Relaxed structures: Ni6AuZn5

One point defect at a time was put into Ni6AuZn5: Au-on-Ni antisite (next to 2 Au, 4 Ni and 6 Zn); Zn vacancy (next to 2 Au, 8 Ni and 2 Zn); Zn vacancy (next to 8 Ni and 4 Zn). The perfect cell has 24 atoms. Its lattice was held, and the atoms relaxed.

A neutral Au-on-Ni antisite (next to 2 Au, 4 Ni and 6 Zn) in Ni6AuZn5 (P2/m), 24-atom cell, relaxed in r2SCAN:
24
Lattice="-4.2296 5.4577 0.0521 -4.2296 -5.4577 0.0521 3.3032 0 6.2007" pbc="T T T"
Au -4.23 -4.039 0.052
Ni -4.23 -1.478 0.052
Au -6.244 -0.042 0.095
Ni -4.23 1.48 0.052
Zn -6.267 2.763 0.094
Ni -4.23 4.072 0.052
Zn -3.831 0.004 2.104
Zn 0.479 -0.042 2.139
Zn -3.8 2.726 2.108
Zn -3.752 -2.684 2.195
Ni -5.882 -1.448 2.212
Ni -1.645 -1.339 2.153
Ni -5.888 1.402 2.206
Ni -1.675 1.371 2.182
Zn -1.404 -2.684 4.11
Ni 0.726 -1.448 4.093
Ni -3.481 1.371 4.123
Ni 0.732 1.402 4.099
Ni -3.511 -1.339 4.152
Zn -5.635 -0.042 4.166
Zn -1.325 0.004 4.201
Zn -1.356 2.726 4.197
Au 1.088 -0.042 6.21
Zn 1.111 2.763 6.211

A neutral Au-on-Ni antisite (next to 2 Au, 4 Ni and 6 Zn) in Ni6AuZn5 (P2/m), 24-atom cell, relaxed in PBEsol:
24
Lattice="-4.2373 5.4043 0.0147 -4.2373 -5.4043 0.0147 3.3642 0 6.2172" pbc="T T T"
Au -4.237 -3.999 0.015
Ni -4.237 -1.449 0.015
Au -6.264 -0.04 0.038
Ni -4.237 1.454 0.015
Zn -6.281 2.733 0.036
Ni -4.237 4.031 0.015
Ni -1.644 -1.328 2.131
Zn -3.828 0.004 2.067
Zn 0.484 -0.04 2.135
Ni -5.895 1.386 2.146
Zn -3.799 2.698 2.072
Zn -3.755 -2.658 2.155
Ni -5.888 -1.429 2.153
Ni -1.671 1.357 2.159
Zn -1.355 -2.658 4.092
Ni 0.778 -1.429 4.094
Ni -3.466 -1.328 4.116
Zn -5.595 -0.04 4.112
Ni -3.44 1.357 4.088
Ni 0.784 1.386 4.101
Zn -1.282 0.004 4.179
Zn -1.311 2.698 4.175
Au 1.153 -0.04 6.208
Zn 1.171 2.733 6.211

A neutral Zn vacancy (next to 2 Au, 8 Ni and 2 Zn) in Ni6AuZn5 (P2/m), 24-atom cell, relaxed in r2SCAN:
{"group": "C2/m", "cell": {"a": 8.46, "b": 10.915, "c": 7.026, "beta": 117.34}, "sites": [["Au", "4g", 0, 0.2447, 0], ["Ni", "8j", 0.0752, 0.1222, 0.3431], ["Ni", "8j", 0.0756, 0.3783, 0.3426], ["Ni", "8j", 0.2479, 0.1164, 0.9977], ["Zn", "2b", 0, 0.5, 0], ["Zn", "4i", 0.1758, 0, 0.6696], ["Zn", "4i", 0.184, 0.5, 0.676], ["Zn", "8j", 0.1753, 0.2508, 0.6691]]}

A neutral Zn vacancy (next to 2 Au, 8 Ni and 2 Zn) in Ni6AuZn5 (P2/m), 24-atom cell, relaxed in PBEsol:
{"group": "C2/m", "cell": {"a": 8.475, "b": 10.809, "c": 7.069, "beta": 118.22}, "sites": [["Au", "4g", 0, 0.2448, 0], ["Ni", "8j", 0.0765, 0.122, 0.3417], ["Ni", "8j", 0.077, 0.3782, 0.342], ["Ni", "8j", 0.2477, 0.1172, 0.9975], ["Zn", "2b", 0, 0.5, 0], ["Zn", "4i", 0.1744, 0, 0.6693], ["Zn", "4i", 0.1829, 0.5, 0.6765], ["Zn", "8j", 0.1738, 0.2506, 0.6688]]}

A neutral Zn vacancy (next to 8 Ni and 4 Zn) in Ni6AuZn5 (P2/m), 24-atom cell, relaxed in r2SCAN:
23
Lattice="-4.2296 5.4577 0.0521 -4.2296 -5.4577 0.0521 3.3032 0 6.2007" pbc="T T T"
Ni -4.234 -3.994 0.102
Zn -2.149 -2.729 0.074
Ni -4.234 -1.464 0.102
Zn -3.807 -0.012 2.115
Zn 0.422 0.012 2.062
Zn -3.799 2.729 2.115
Ni -5.859 -1.42 2.21
Ni -1.693 -1.403 2.163
Ni -5.923 1.403 2.216
Ni -1.629 1.42 2.158
Ni 0.744 1.43 4.028
Ni -3.485 -1.43 4.08
Ni 0.765 -1.398 4.094
Ni -3.464 1.398 4.146
Zn -1.348 -2.729 4.197
Zn -5.559 0.01 4.247
Zn -1.329 -0.01 4.195
Zn -1.335 2.729 4.174
Au 1.17 0.017 6.221
Zn 1.177 2.729 6.219
Au -3.059 -0.017 6.273
Ni -0.954 1.447 6.251
Ni -0.954 4.011 6.251

A neutral Zn vacancy (next to 8 Ni and 4 Zn) in Ni6AuZn5 (P2/m), 24-atom cell, relaxed in PBEsol:
23
Lattice="-4.2373 5.4043 0.0147 -4.2373 -5.4043 0.0147 3.3642 0 6.2172" pbc="T T T"
Ni -4.244 -3.961 0.061
Zn -2.155 -2.702 0.058
Ni -4.244 -1.443 0.061
Ni -5.866 -1.404 2.149
Ni -1.689 -1.388 2.141
Zn -3.806 -0.017 2.077
Zn 0.432 0.017 2.063
Ni -1.628 1.404 2.134
Zn -3.798 2.702 2.078
Ni -5.926 1.388 2.156
Ni -3.444 -1.413 4.049
Ni 0.794 1.413 4.034
Ni 0.815 -1.383 4.096
Ni -3.423 1.383 4.111
Zn -1.289 2.702 4.15
Zn -1.304 -2.702 4.175
Zn -5.523 0.009 4.189
Zn -1.286 -0.009 4.174
Au -3.01 -0.015 6.234
Au 1.228 0.015 6.219
Ni -0.899 1.426 6.23
Zn 1.234 2.702 6.216
Ni -0.899 3.978 6.23
